Relaxed structures: Li3LaBi2

The outermost plane of Li on both faces of a (10-10) film of Li3LaBi2 was replaced by Cu, Ag or In. The film has 18 atoms in its cell. They relaxed, at the in-plane lattice that an earlier step gave it.

A (10-10) film of Li3LaBi2, about 12 Å thick, relaxed in PBEsol:
18
Lattice="7.4688 0 0 0 4.6983 0 0 0 23.8233" pbc="T T F"
Li 4.688 0 6.4
Bi 2.008 0 6.61
La 0.242 2.349 7.949
Li 3.519 2.349 7.871
Bi 5.637 0 9.055
Li 2.712 0 9.295
Li 4.863 2.349 10.43
Bi 1.961 2.349 10.677
La 0 0 11.912
Li 3.734 0 11.912
Bi 5.508 2.349 13.147
Li 2.606 2.349 13.394
Li 4.756 0 14.529
Bi 1.831 0 14.768
La 7.227 2.349 15.875
Li 3.95 2.349 15.952
Bi 5.461 0 17.213
Li 2.78 0 17.424

A (10-10) film of Li3LaBi2, about 12 Å thick, with Cu for the outermost Li, relaxed in PBEsol:
18
Lattice="7.4688 0 0 0 4.6983 0 0 0 24.0707" pbc="T T F"
Bi 1.903 0 6.555
Cu 4.303 0 7.258
Li 3.394 2.349 7.73
La 0.116 2.349 7.983
Li 2.634 0 9.329
Bi 5.724 0 9.33
Li 4.808 2.349 10.602
Bi 1.92 2.349 10.717
La 0 0 12.035
Li 3.734 0 12.035
Bi 5.549 2.349 13.354
Li 2.661 2.349 13.469
Bi 1.745 0 14.741
Li 4.834 0 14.742
La 7.353 2.349 16.088
Li 4.075 2.349 16.341
Cu 3.165 0 16.813
Bi 5.566 0 17.516

A (10-10) film of Li3LaBi2, about 12 Å thick, with Ag for the outermost Li, relaxed in PBEsol:
18
Lattice="7.4688 0 0 0 4.6983 0 0 0 24.0707" pbc="T T F"
Bi 1.758 0 6.53
Ag 4.423 0 6.979
Li 3.277 2.349 7.688
La 0.041 2.349 8.004
Li 2.617 0 9.286
Bi 5.69 0 9.376
Li 4.783 2.349 10.617
Bi 1.911 2.349 10.7
La 0 0 12.035
Li 3.734 0 12.035
Bi 5.558 2.349 13.371
Li 2.686 2.349 13.453
Bi 1.779 0 14.695
Li 4.852 0 14.784
La 7.428 2.349 16.066
Li 4.192 2.349 16.383
Ag 3.046 0 17.092
Bi 5.711 0 17.54

A (10-10) film of Li3LaBi2, about 12 Å thick, with In for the outermost Li, relaxed in PBEsol:
18
Lattice="7.4688 0 0 0 4.6983 0 0 0 24.0707" pbc="T T F"
In 4.963 0 6.314
Bi 1.982 0 6.644
La 0.075 2.349 7.925
Li 3.557 2.349 7.906
Li 2.645 0 9.346
Bi 5.593 0 9.347
Bi 1.903 2.349 10.691
Li 4.817 2.349 10.665
La 0 0 12.035
Li 3.734 0 12.035
Li 2.651 2.349 13.405
Bi 5.566 2.349 13.38
Bi 1.876 0 14.724
Li 4.824 0 14.724
La 7.394 2.349 16.145
Li 3.912 2.349 16.164
Bi 5.487 0 17.426
In 2.505 0 17.757
